Relaxed structures from a DFT study of interstitial Al in ZrO2 (P42/nmc)

They can include metastable forms and reference structures, such as a clean host or a free molecule. Learned potentials proposed many of the starting structures, and made any amorphous part.

A periodic cell (40 O and 20 Zr atoms), relaxed in r2SCAN:
60
Lattice="3.6008 7.2017 -5.2272 3.6008 7.2017 5.2272 7.2017 -3.6008 -5.2272" pbc="T T T"
O 9.902 2.7 -8.11
O 8.102 4.502 -7.572
Zr 6.302 4.502 -6.534
Zr 9.903 4.502 -6.534
O 6.302 2.701 -5.497
O 9.903 2.701 -5.497
O 6.303 6.302 -5.497
O 9.903 6.302 -5.499
O 13.504 9.902 -5.497
O 8.101 0.9 -4.958
O 4.5 4.501 -4.956
O 8.101 4.501 -4.958
O 8.101 8.102 -4.958
O 11.702 8.102 -4.958
Zr 8.102 -0.901 -3.921
Zr 4.501 2.7 -3.92
Zr 8.101 2.7 -3.92
Zr 4.5 6.301 -3.92
Zr 8.101 6.3 -3.921
Zr 11.702 6.301 -3.921
Zr 8.102 9.901 -3.92
Zr 11.702 9.902 -3.92
O 6.301 -0.901 -2.885
O 2.7 2.7 -2.883
O 6.301 2.7 -2.883
O 9.902 2.7 -2.883
O 6.301 6.301 -2.883
O 9.902 6.301 -2.885
O 6.301 9.902 -2.883
O 9.902 9.901 -2.883
O 4.501 0.901 -2.344
O 8.102 0.9 -2.344
O 4.501 4.502 -2.342
O 8.102 4.502 -2.344
O 4.502 8.102 -2.344
O 8.102 8.103 -2.344
O 11.703 8.102 -2.344
O 8.102 11.703 -2.342
Zr 2.701 0.901 -1.307
Zr 6.302 0.901 -1.307
Zr 2.701 4.501 -1.306
Zr 6.302 4.502 -1.307
Zr 9.903 4.502 -1.307
Zr 6.302 8.103 -1.307
Zr 9.902 8.103 -1.307
Zr 6.302 11.703 -1.306
O 2.701 2.701 -0.269
O 6.302 2.701 -0.269
O 6.302 6.302 -0.269
O 9.903 6.302 -0.271
O 6.302 9.902 -0.269
O 0.899 0.9 0.269
O 4.5 4.501 0.271
O 8.101 4.501 0.269
O 4.5 8.102 0.269
O 8.101 8.102 0.269
Zr 4.5 6.301 1.307
Zr 8.101 6.3 1.307
O 6.301 6.301 2.344
O 4.502 8.102 2.883

A periodic cell (1 Al, 40 O and 20 Zr atoms, charge +3), relaxed in r2SCAN:
61
Lattice="3.6008 7.2017 -5.2272 3.6008 7.2017 5.2272 7.2017 -3.6008 -5.2272" pbc="T T T"
O 9.814 2.634 -7.935
O 8.075 4.535 -7.576
Zr 9.853 4.476 -6.489
Zr 6.297 4.589 -6.496
O 6.312 6.558 -5.716
O 6.318 2.699 -5.399
O 9.869 2.673 -5.398
O 9.898 6.292 -5.371
O 13.53 9.915 -5.341
O 4.57 4.538 -4.98
O 8.024 4.521 -4.954
O 11.693 8.141 -4.978
O 8.157 0.855 -4.95
O 8.104 8.092 -4.81
Al 6.287 8.087 -4.477
Zr 4.645 2.684 -3.97
Zr 8.093 2.691 -3.951
Zr 11.696 6.323 -3.997
Zr 7.89 -0.857 -3.816
Zr 4.299 6.21 -3.8
Zr 8.299 6.231 -3.813
Zr 11.694 9.889 -3.833
Zr 8.285 9.959 -3.799
O 6.291 6.715 -3.218
O 6.293 9.454 -3.217
O 2.74 2.714 -3.055
O 6.194 -0.91 -2.751
O 6.383 2.691 -2.763
O 9.8 2.674 -2.761
O 9.993 6.271 -2.751
O 9.972 9.93 -2.709
O 4.606 0.946 -2.46
O 4.542 4.542 -2.361
O 8.045 11.63 -2.362
O 8.122 0.72 -2.326
O 8.065 4.64 -2.332
O 11.712 8.031 -2.347
O 4.386 8.08 -2.262
O 8.203 8.086 -2.269
Zr 2.693 0.882 -1.909
Zr 6.318 0.859 -1.267
Zr 2.685 4.382 -1.265
Zr 9.874 4.51 -1.265
Zr 6.293 8.086 -1.323
Zr 9.936 8.095 -1.261
Zr 6.291 4.376 -1.23
Zr 6.296 11.793 -1.23
O 2.655 2.408 -0.487
O 6.314 6.23 -0.435
O 6.271 9.94 -0.429
O 6.257 2.652 -0.113
O 9.89 6.281 -0.144
O 4.41 4.427 0.247
O 8.095 4.428 0.246
O 4.546 8.075 0.269
O 8.039 8.093 0.265
O 0.867 0.877 0.428
Zr 8.093 6.243 1.227
Zr 4.338 6.281 1.263
O 6.249 6.253 2.168
O 4.381 8.016 2.773

A periodic cell (1 Al, 40 O and 20 Zr atoms, charge +1), relaxed in r2SCAN:
61
Lattice="3.6008 7.2017 -5.2272 3.6008 7.2017 5.2272 7.2017 -3.6008 -5.2272" pbc="T T T"
O 9.856 2.758 -8.063
O 8.089 4.537 -7.672
Zr 6.307 4.442 -6.576
Zr 9.963 4.48 -6.591
O 6.477 6.182 -5.621
O 6.129 2.706 -5.488
O 10.07 2.688 -5.479
O 9.866 6.307 -5.509
O 13.704 10.037 -5.372
O 8.017 1.076 -5.155
O 8.185 4.313 -5.158
O 4.498 4.54 -5.073
O 11.732 8.085 -5.056
O 4.954 8.064 -4.639
O 7.659 8.13 -4.638
Zr 8.049 -0.696 -4.154
Zr 8.162 6.084 -4.157
Zr 11.702 9.9 -4.054
Zr 4.507 2.805 -3.956
Zr 4.413 6.165 -3.874
Zr 8.187 10.038 -3.884
Zr 8.109 2.696 -3.826
Zr 11.692 6.348 -3.775
Al 6.307 8.094 -3.387
O 6.357 6.315 -3.079
O 6.251 9.869 -3.074
O 6.423 -1.068 -2.896
O 2.759 2.571 -2.886
O 9.788 6.455 -2.894
O 6.278 2.648 -2.843
O 9.933 2.747 -2.836
O 9.944 9.832 -2.843
O 8.171 0.788 -2.607
O 8.043 4.603 -2.606
O 4.512 4.504 -2.454
O 8.093 11.693 -2.455
O 11.717 8.057 -2.44
O 4.604 0.715 -2.134
O 4.758 7.937 -2.129
O 7.847 8.243 -2.129
Zr 6.499 0.916 -1.392
Zr 9.712 4.48 -1.391
Zr 9.844 8.115 -1.365
Zr 2.706 0.895 -1.307
Zr 6.368 4.323 -1.288
Zr 2.698 4.555 -1.346
Zr 6.24 11.88 -1.284
Zr 6.302 8.101 -0.717
O 2.545 2.813 -0.387
O 9.941 6.286 -0.278
O 6.101 2.563 -0.154
O 6.302 6.173 -0.168
O 6.311 10.029 -0.17
O 4.51 4.463 0.151
O 8.074 4.509 0.168
O 4.517 8.124 0.469
O 8.088 8.075 0.468
Zr 4.5 6.194 1.274
Zr 8.117 6.25 1.448
O 6.247 6.425 2.343
O 4.407 8.275 3.099

A periodic cell (1 Al, 40 O and 20 Zr atoms, charge +1), relaxed in r2SCAN:
61
Lattice="3.6008 7.2017 -5.2272 3.6008 7.2017 5.2272 7.2017 -3.6008 -5.2272" pbc="T T T"
O 9.772 2.685 -8.023
O 8.105 4.609 -7.652
Zr 9.899 4.481 -6.578
Zr 6.32 4.465 -6.535
O 6.512 6.239 -5.622
O 6.165 2.701 -5.453
O 10.049 2.698 -5.461
O 9.849 6.322 -5.488
O 13.676 10.04 -5.323
O 8.059 1.066 -5.103
O 8.15 4.331 -5.106
O 11.753 8.064 -5.055
O 4.517 4.557 -5.008
O 4.849 8.04 -4.77
O 7.764 8.162 -4.769
Zr 8.013 -0.707 -4.122
Zr 8.193 6.103 -4.125
Zr 11.705 9.901 -4.089
Zr 4.504 2.733 -4.001
Zr 8.101 2.699 -3.786
Zr 4.341 6.189 -3.782
Zr 11.689 6.311 -3.823
Al 6.306 8.102 -3.792
Zr 8.272 10.013 -3.776
O 6.373 6.532 -3.037
O 6.236 9.676 -3.042
O 6.378 -0.945 -2.876
O 2.75 2.612 -2.93
O 9.823 6.349 -2.875
O 6.27 2.648 -2.815
O 9.935 2.751 -2.82
O 10.041 9.917 -2.791
O 8.222 0.76 -2.572
O 7.982 4.639 -2.573
O 4.529 4.542 -2.399
O 11.705 7.993 -2.424
O 8.081 11.662 -2.398
O 4.585 0.805 -2.259
O 4.524 7.899 -2.219
O 8.084 8.316 -2.215
Zr 2.7 0.9 -1.44
Zr 6.497 0.916 -1.407
Zr 9.708 4.484 -1.409
Zr 2.688 4.534 -1.31
Zr 9.911 8.119 -1.349
Zr 6.331 4.309 -1.235
Zr 6.275 11.895 -1.241
Zr 6.303 8.101 -1.052
O 2.496 2.76 -0.397
O 6.24 6.214 -0.292
O 9.964 6.276 -0.262
O 6.369 9.988 -0.294
O 6.136 2.562 -0.093
O 4.489 4.44 0.218
O 8.057 4.535 0.172
O 4.572 8.144 0.349
O 8.038 8.058 0.347
Zr 4.499 6.265 1.225
Zr 8.113 6.29 1.402
O 6.253 6.387 2.299
O 4.417 8.198 2.969

A periodic cell (1 Al, 96 O and 48 Zr atoms, charge +3), relaxed in r2SCAN:
145
Lattice="0 -7.2017 10.4544 7.2017 -10.8025 0 7.2017 10.8025 0" pbc="T T T"
O 4.495 -6.303 0.26
O 8.144 -6.317 0.274
O 4.454 -2.684 0.266
O 8.106 -2.702 0.29
O 11.694 -2.706 0.291
O 8.108 0.899 0.256
O 11.697 0.896 0.257
O 4.446 4.479 0.276
O 8.109 4.5 0.26
O 8.151 8.116 0.266
O 0.883 0.892 0.459
O 4.506 0.899 0.452
Al 2.696 0.892 0.806
Zr 4.5 -4.525 1.304
Zr 8.111 -4.483 1.316
Zr 11.691 -4.489 1.318
Zr 8.16 -0.897 1.306
Zr 11.642 -0.9 1.305
Zr 8.157 2.703 1.298
Zr 11.648 2.701 1.3
Zr 8.107 6.279 1.307
Zr 7.899 -8.012 1.381
Zr 0.69 -1.002 1.38
Zr 4.707 -0.996 1.379
Zr 4.705 2.79 1.385
O 2.7 -0.496 2.047
O 2.7 2.272 2.046
O 2.704 -4.418 2.343
O 6.189 -8.058 2.423
O 9.899 -4.585 2.381
O 6.309 -4.511 2.372
O 13.383 -0.954 2.429
O 6.418 -0.947 2.428
O 9.901 -0.943 2.385
O 6.416 2.75 2.425
O 9.901 2.74 2.353
O 6.295 6.291 2.373
O 8.134 -6.444 2.902
O 4.482 -6.236 2.861
O 8.129 -2.77 2.901
O 11.675 -2.775 2.904
O 0.917 -2.584 2.883
O 4.482 -2.575 2.885
O 8.136 0.897 2.867
O 11.668 0.897 2.866
O 4.471 4.367 2.9
O 8.123 4.571 2.864
O 7.997 -9.915 3.005
O 4.606 0.895 3
Zr 2.703 -6.326 3.921
Zr 6.268 -6.3 3.936
Zr 9.901 -2.673 3.946
Zr 2.701 0.894 3.933
Zr 9.902 0.893 3.943
Zr 6.337 4.503 3.936
Zr 6.245 -9.919 3.973
Zr 9.903 -6.202 4.009
Zr 2.698 -2.791 3.972
Zr 6.33 -2.687 3.956
Zr 13.473 -2.69 3.957
Zr 6.357 0.883 3.974
O 9.906 -8.073 4.87
O 2.694 -4.531 4.945
O 2.701 -0.932 4.874
O 9.916 2.686 4.917
O 6.319 -11.708 5.013
O 6.31 -8.101 5.009
O 6.292 -4.501 4.987
O 9.9 -4.451 5.026
O 13.515 -4.503 4.99
O 6.285 -0.904 5.012
O 9.903 -0.904 5.002
O 6.291 2.702 5.011
O 4.512 -9.926 5.5
O 4.518 -6.309 5.454
O 8.123 -6.273 5.511
O 11.681 -6.273 5.511
O 0.903 -2.704 5.487
O 4.497 -2.707 5.485
O 8.073 -2.689 5.506
O 11.734 -2.691 5.507
O 8.096 0.882 5.499
O 8.087 4.486 5.455
O 8.152 -9.902 5.556
O 4.449 0.899 5.555
Zr 8.104 -11.699 6.543
Zr 4.589 -8.13 6.49
Zr 8.117 -8.098 6.534
Zr 11.682 -8.101 6.53
Zr 0.814 -4.484 6.489
Zr 4.597 -4.488 6.494
Zr 4.496 -0.899 6.546
Zr 7.999 2.676 6.5
Zr 8.121 -4.48 6.564
Zr 11.687 -4.484 6.568
Zr 8.105 -0.905 6.575
Zr 11.7 -0.91 6.573
O 2.698 -8.087 7.431
O 2.703 -4.525 7.439
O 9.899 -11.756 7.569
O 6.309 -11.704 7.617
O 6.347 -8.138 7.615
O 9.901 -8.082 7.569
O 6.341 -4.459 7.616
O 9.902 -4.501 7.616
O 13.468 -4.466 7.615
O 6.294 -0.903 7.616
O 9.904 -0.857 7.61
O 6.248 2.657 7.618
O 0.778 -6.316 8.006
O 4.623 -6.304 8.004
O 8.106 -13.562 8.12
O 4.502 -9.853 8.118
O 8.117 -9.933 8.139
O 8.098 -6.292 8.122
O 11.707 -6.293 8.122
O 4.496 -2.75 8.12
O 8.114 -2.667 8.118
O 11.693 -2.67 8.115
O 4.481 0.865 8.142
O 8.099 0.938 8.119
Zr 2.701 -6.307 8.587
Zr 6.301 -13.491 9.143
Zr 6.313 -9.913 9.142
Zr 6.303 -2.689 9.14
Zr 6.285 0.885 9.142
Zr 9.9 -9.946 9.164
Zr 2.699 -9.837 9.164
Zr 6.355 -6.306 9.168
Zr 9.903 -6.299 9.15
Zr 13.449 -6.305 9.171
Zr 2.701 -2.781 9.162
Zr 9.904 -2.664 9.166
O 2.697 -7.845 10.019
O 2.686 -4.767 10.022
O 6.326 -15.311 10.243
O 6.302 -11.703 10.215
O 9.898 -11.738 10.191
O 6.281 -8.097 10.249
O 9.902 -8.108 10.204
O 6.277 -4.508 10.246
O 9.903 -4.499 10.207
O 6.297 -0.904 10.217
O 9.906 -0.871 10.194
O 13.519 -8.102 10.25

A periodic cell (96 O and 48 Zr atoms), relaxed in r2SCAN:
144
Lattice="0 -7.2017 10.4544 7.2017 -10.8025 0 7.2017 10.8025 0" pbc="T T T"
O 4.502 -6.301 0.276
O 8.102 -6.301 0.276
O 4.501 -2.701 0.276
O 8.103 -2.7 0.276
O 11.703 -2.7 0.276
O 0.9 0.901 0.276
O 4.503 0.9 0.277
O 8.102 0.901 0.276
O 11.704 0.9 0.277
O 4.502 4.502 0.276
O 8.102 4.502 0.276
O 8.103 8.102 0.276
Zr 8.102 -8.101 1.307
Zr 4.501 -4.5 1.307
Zr 8.103 -4.5 1.306
Zr 11.703 -4.5 1.307
Zr 0.9 -0.9 1.306
Zr 4.501 -0.9 1.307
Zr 8.102 -0.9 1.306
Zr 11.703 -0.9 1.307
Zr 4.502 2.702 1.306
Zr 8.102 2.702 1.307
Zr 11.703 2.702 1.306
Zr 8.102 6.302 1.306
O 6.302 -8.101 2.338
O 9.903 -8.102 2.337
O 2.701 -4.501 2.337
O 6.302 -4.5 2.337
O 9.902 -4.501 2.337
O 2.701 -0.899 2.337
O 6.302 -0.9 2.337
O 9.902 -0.899 2.338
O 13.503 -0.9 2.337
O 6.302 2.702 2.338
O 9.903 2.7 2.337
O 6.302 6.302 2.337
O 8.101 -9.903 2.89
O 4.501 -6.302 2.89
O 8.102 -6.303 2.89
O 0.9 -2.701 2.89
O 4.501 -2.701 2.89
O 8.102 -2.701 2.89
O 11.703 -2.701 2.89
O 4.501 0.9 2.89
O 8.101 0.9 2.89
O 11.703 0.9 2.89
O 4.501 4.501 2.89
O 8.102 4.499 2.889
Zr 6.301 -9.903 3.921
Zr 2.7 -6.302 3.921
Zr 6.301 -6.303 3.921
Zr 9.902 -6.302 3.921
Zr 2.7 -2.701 3.921
Zr 6.302 -2.701 3.921
Zr 9.902 -2.701 3.921
Zr 13.503 -2.701 3.921
Zr 2.7 0.9 3.92
Zr 6.301 0.9 3.921
Zr 9.902 0.9 3.92
Zr 6.301 4.5 3.92
O 6.301 -11.703 4.951
O 6.301 -8.103 4.952
O 9.901 -8.103 4.951
O 2.699 -4.501 4.951
O 6.301 -4.502 4.951
O 9.901 -4.501 4.951
O 13.503 -4.502 4.951
O 2.7 -0.9 4.952
O 6.301 -0.9 4.951
O 9.902 -0.9 4.952
O 6.301 2.7 4.952
O 9.901 2.7 4.951
O 4.502 -9.902 5.503
O 8.102 -9.902 5.503
O 4.501 -6.301 5.503
O 8.103 -6.301 5.503
O 11.703 -6.302 5.503
O 0.9 -2.699 5.503
O 4.503 -2.7 5.504
O 8.102 -2.699 5.503
O 11.704 -2.7 5.504
O 4.502 0.901 5.503
O 8.102 0.9 5.503
O 8.103 4.501 5.503
Zr 8.102 -11.702 6.534
Zr 4.501 -8.101 6.534
Zr 8.102 -8.101 6.533
Zr 11.703 -8.101 6.534
Zr 0.9 -4.5 6.533
Zr 4.501 -4.5 6.534
Zr 8.102 -4.5 6.533
Zr 11.703 -4.5 6.534
Zr 4.502 -0.899 6.534
Zr 8.102 -0.899 6.534
Zr 11.703 -0.899 6.534
Zr 8.102 2.701 6.533
O 6.302 -11.701 7.565
O 9.903 -11.702 7.564
O 2.7 -8.102 7.564
O 6.302 -8.101 7.564
O 9.902 -8.102 7.564
O 2.701 -4.5 7.564
O 6.302 -4.501 7.564
O 9.902 -4.5 7.565
O 13.503 -4.501 7.564
O 6.302 -0.898 7.565
O 9.902 -0.9 7.564
O 6.302 2.701 7.564
O 8.101 -13.504 8.117
O 4.5 -9.903 8.117
O 8.102 -9.904 8.117
O 0.9 -6.302 8.117
O 4.501 -6.303 8.117
O 8.102 -6.302 8.117
O 11.703 -6.303 8.117
O 4.501 -2.701 8.117
O 8.101 -2.701 8.117
O 11.703 -2.701 8.117
O 4.501 0.9 8.117
O 8.102 0.899 8.117
Zr 6.301 -13.504 9.149
Zr 2.7 -9.903 9.148
Zr 6.301 -9.903 9.147
Zr 9.902 -9.903 9.148
Zr 2.7 -6.302 9.148
Zr 6.302 -6.302 9.148
Zr 9.902 -6.302 9.148
Zr 13.503 -6.302 9.148
Zr 2.7 -2.701 9.147
Zr 6.301 -2.701 9.148
Zr 9.902 -2.701 9.147
Zr 6.301 0.899 9.147
O 6.3 -15.304 10.178
O 6.301 -11.703 10.179
O 9.901 -11.703 10.178
O 2.699 -8.102 10.178
O 6.302 -8.103 10.178
O 9.901 -8.102 10.178
O 13.503 -8.103 10.178
O 2.7 -4.501 10.179
O 6.301 -4.501 10.178
O 9.902 -4.501 10.179
O 6.301 -0.9 10.179
O 9.901 -0.901 10.178

A periodic cell (1 Al, 96 O and 48 Zr atoms, charge +1), relaxed in r2SCAN:
145
Lattice="0 -7.2017 10.4544 7.2017 -10.8025 0 7.2017 10.8025 0" pbc="T T T"
O 8.143 -6.153 0.22
O 4.493 -2.839 0.206
O 8.04 0.906 0.224
O 11.761 0.903 0.227
O 4.449 4.64 0.227
O 8.092 7.951 0.207
O 4.644 -6.396 0.264
O 7.948 -2.587 0.273
O 11.853 -2.586 0.276
O 7.966 4.406 0.26
O 1.349 0.888 0.619
O 4.038 0.888 0.611
Zr 8.044 -7.891 1.222
Zr 0.829 -1.116 1.227
Zr 4.571 -1.11 1.229
Zr 4.56 2.905 1.229
Zr 4.524 -4.622 1.291
Zr 8.101 -4.361 1.307
Zr 11.707 -4.365 1.305
Zr 8.085 6.175 1.298
Zr 8.134 -0.84 1.378
Zr 11.68 -0.842 1.381
Zr 8.114 2.654 1.362
Zr 11.697 2.652 1.364
Al 2.695 0.888 1.93
O 9.9 -8.083 2.202
O 2.701 -0.95 2.19
O 6.346 -8.186 2.323
O 2.702 -4.529 2.332
O 6.303 -4.496 2.335
O 6.267 -0.823 2.322
O 13.537 -0.826 2.334
O 6.264 2.612 2.322
O 6.302 6.303 2.335
O 9.904 -4.482 2.386
O 9.907 -0.89 2.416
O 9.904 2.681 2.365
O 8.103 -6.33 2.841
O 0.903 -2.682 2.843
O 4.503 -2.68 2.84
O 4.501 4.464 2.843
O 4.511 -6.337 2.875
O 8.103 -2.668 2.867
O 11.708 -2.67 2.871
O 8.107 0.898 2.87
O 11.707 0.908 2.874
O 8.095 4.463 2.876
O 8.372 -9.928 3.091
O 4.235 0.883 3.077
Zr 6.409 -9.901 3.897
Zr 2.705 -6.283 3.94
Zr 9.902 -6.261 3.884
Zr 2.703 -2.726 3.873
Zr 6.3 -2.698 3.949
Zr 6.202 0.896 3.886
Zr 6.315 -6.309 3.96
Zr 9.903 -2.701 3.958
Zr 13.509 -2.701 3.954
Zr 9.906 0.913 3.968
Zr 6.288 4.491 3.964
Zr 9.911 -9.912 4.61
O 6.208 -11.708 4.932
O 6.195 -8.099 4.912
O 6.331 -4.496 4.948
O 13.48 -4.501 4.947
O 2.707 -4.449 4.929
O 6.462 -0.905 4.905
O 6.394 2.698 4.918
O 9.915 2.738 4.938
O 9.911 -4.547 4.969
O 9.908 -0.912 4.971
O 9.908 -7.961 5.109
O 2.696 -1.05 5.139
O 4.442 -9.896 5.489
O 7.874 -9.911 5.541
O 4.488 -6.255 5.514
O 8.041 -6.326 5.473
O 11.771 -6.328 5.48
O 0.815 -2.689 5.481
O 4.595 -2.671 5.478
O 8.158 -2.731 5.485
O 11.668 -2.724 5.483
O 4.752 0.869 5.525
O 8.181 0.918 5.489
O 8.12 4.536 5.51
Zr 4.504 -8.095 6.514
Zr 0.902 -4.471 6.55
Zr 4.494 -4.454 6.539
Zr 8.1 -4.532 6.509
Zr 11.699 -4.535 6.51
Zr 8.087 -0.89 6.488
Zr 11.701 -0.891 6.495
Zr 8.094 2.702 6.517
Zr 8.127 -11.718 6.619
Zr 8.191 -8.132 6.614
Zr 11.623 -8.149 6.603
Zr 4.428 -0.896 6.644
O 2.695 -8.043 7.513
O 2.702 -4.512 7.514
O 6.292 -11.696 7.584
O 6.324 -8.078 7.563
O 6.31 -4.508 7.559
O 9.898 -4.483 7.575
O 13.486 -4.509 7.559
O 6.3 -0.893 7.572
O 9.9 -0.924 7.561
O 6.278 2.721 7.57
O 9.88 -11.787 7.762
O 9.905 -7.952 7.795
O 8.092 -13.52 8.086
O 4.489 -9.892 8.063
O 8.096 -9.884 8.139
O 8.129 -6.255 8.08
O 11.672 -6.249 8.083
O 4.494 -2.704 8.09
O 8.086 -2.704 8.099
O 11.707 -2.707 8.102
O 4.499 0.902 8.14
O 8.107 0.903 8.063
O 0.886 -6.276 8.193
O 4.508 -6.294 8.195
Zr 6.357 -6.295 9.048
Zr 6.298 -13.496 9.118
Zr 2.699 -10.01 9.098
Zr 6.257 -9.898 9.127
Zr 9.895 -9.831 9.119
Zr 13.441 -6.297 9.053
Zr 9.895 -2.754 9.076
Zr 6.292 -2.691 9.114
Zr 6.343 0.897 9.131
Zr 2.697 -6.33 9.16
Zr 9.902 -6.295 9.2
Zr 2.692 -2.602 9.194
O 2.68 -8.233 10.068
O 6.055 -8.033 10.143
O 2.686 -4.419 10.081
O 6.541 2.766 10.147
O 6.532 -15.355 10.151
O 6.307 -11.701 10.162
O 6.069 -4.551 10.15
O 9.904 -4.485 10.241
O 9.902 -1.024 10.19
O 6.279 -0.907 10.16
O 9.905 -11.538 10.283
O 9.898 -8.081 10.317

A periodic cell (1 Al, 40 O and 20 Zr atoms, charge +3), relaxed in r2SCAN:
61
Lattice="3.6008 7.2017 -5.2272 3.6008 7.2017 5.2272 7.2017 -3.6008 -5.2272" pbc="T T T"
O 9.862 2.69 -8.044
O 8.106 4.525 -7.633
Zr 6.31 4.517 -6.539
Zr 9.919 4.495 -6.538
O 6.304 6.293 -5.596
O 6.279 2.703 -5.448
O 9.929 2.698 -5.447
O 9.856 6.348 -5.441
O 13.614 9.96 -5.43
O 8.096 0.938 -5.032
O 4.477 4.454 -5.016
O 8.111 4.461 -5.034
O 11.727 8.168 -5.038
O 7.849 8.099 -4.795
Zr 8.106 2.701 -3.972
Zr 7.944 -0.766 -3.937
Zr 4.579 2.655 -3.913
Zr 4.365 6.14 -3.913
Zr 8.267 6.163 -3.938
Zr 11.75 6.375 -3.939
Al 6.304 8.096 -3.926
Zr 11.701 9.902 -3.88
Zr 8.238 10.066 -3.919
O 6.302 6.551 -3.056
O 6.305 9.64 -3.055
O 2.732 2.685 -2.938
O 6.256 -0.878 -2.835
O 6.371 2.678 -2.814
O 9.839 2.723 -2.812
O 9.951 6.275 -2.835
O 9.941 9.906 -2.819
O 8.161 0.789 -2.419
O 4.548 4.55 -2.411
O 8.05 4.609 -2.417
O 11.704 8.076 -2.403
O 8.058 11.652 -2.41
O 4.55 0.934 -2.326
O 4.494 8.095 -2.26
O 8.112 8.094 -2.257
Zr 2.704 0.9 -1.489
Zr 6.377 0.877 -1.365
Zr 9.836 4.524 -1.366
Zr 6.281 4.431 -1.258
Zr 2.698 4.487 -1.309
Zr 9.891 8.108 -1.313
Zr 6.327 11.778 -1.257
Zr 6.303 8.103 -1.135
O 2.71 2.709 -0.365
O 6.338 6.258 -0.299
O 6.268 9.948 -0.299
O 6.194 2.645 -0.208
O 9.953 6.255 -0.213
O 8.08 4.435 0.189
O 4.529 4.551 0.212
O 4.515 8.13 0.313
O 8.089 8.074 0.313
O 1.158 0.901 0.43
Zr 8.057 6.227 1.288
Zr 4.428 6.347 1.314
O 6.275 6.315 2.288
O 4.46 8.068 2.901

A periodic cell (1 Al, 40 O and 20 Zr atoms, charge +1), relaxed in r2SCAN:
61
Lattice="3.6008 7.2017 -5.2272 3.6008 7.2017 5.2272 7.2017 -3.6008 -5.2272" pbc="T T T"
O 9.894 2.665 -8.042
O 8.127 4.708 -7.802
Al 11.684 6.216 -7.127
Zr 9.707 4.294 -6.575
Zr 6.433 4.481 -6.625
O 10.33 6.248 -5.867
O 6.241 6.199 -5.403
O 13.523 10.017 -5.402
O 10.003 2.729 -5.3
O 6.151 2.87 -5.276
O 8.053 1.053 -5.057
O 8.197 4.663 -5.089
O 8.113 8.073 -5.023
O 11.644 8.214 -4.889
O 4.161 4.447 -4.842
Zr 8.086 -0.894 -4.589
Zr 8.089 2.863 -4.058
Zr 11.703 6.257 -3.976
Zr 4.469 6.277 -3.949
Zr 7.945 6.365 -3.852
Zr 7.954 9.919 -3.919
Zr 11.673 9.967 -3.875
Zr 4.582 2.7 -3.778
O 6.607 -1.059 -3.171
O 9.825 6.069 -3.176
O 2.731 2.427 -3.06
O 6.005 9.791 -3.139
O 9.797 2.696 -2.779
O 6.22 6.325 -2.75
O 9.828 9.943 -2.838
O 6.356 2.646 -2.706
O 7.97 4.525 -2.474
O 4.631 0.735 -2.388
O 11.685 7.828 -2.38
O 8.099 8.118 -2.398
O 4.48 4.435 -2.313
O 8.046 11.636 -2.295
O 8.082 0.808 -2.216
O 4.481 7.994 -2.132
Zr 2.704 0.781 -1.426
Zr 9.768 4.522 -1.448
Zr 6.254 4.479 -1.256
Zr 2.63 4.658 -1.319
Zr 9.975 8.415 -1.334
Zr 6.276 1.08 -1.193
Zr 6.382 7.899 -1.187
Zr 6.324 11.909 -1.214
O 5.851 9.906 -0.647
O 2.714 2.715 -0.485
O 9.862 6.393 -0.512
O 6.214 2.779 -0.106
O 6.448 6.183 -0.149
O 8.174 4.48 0.148
O 0.989 0.802 0.156
O 8.036 8.195 0.224
O 4.437 4.51 0.308
O 4.756 7.976 0.399
Zr 8.199 6.326 1.232
Zr 4.465 6.294 1.416
O 6.317 6.308 2.406
O 4.446 8.042 2.908
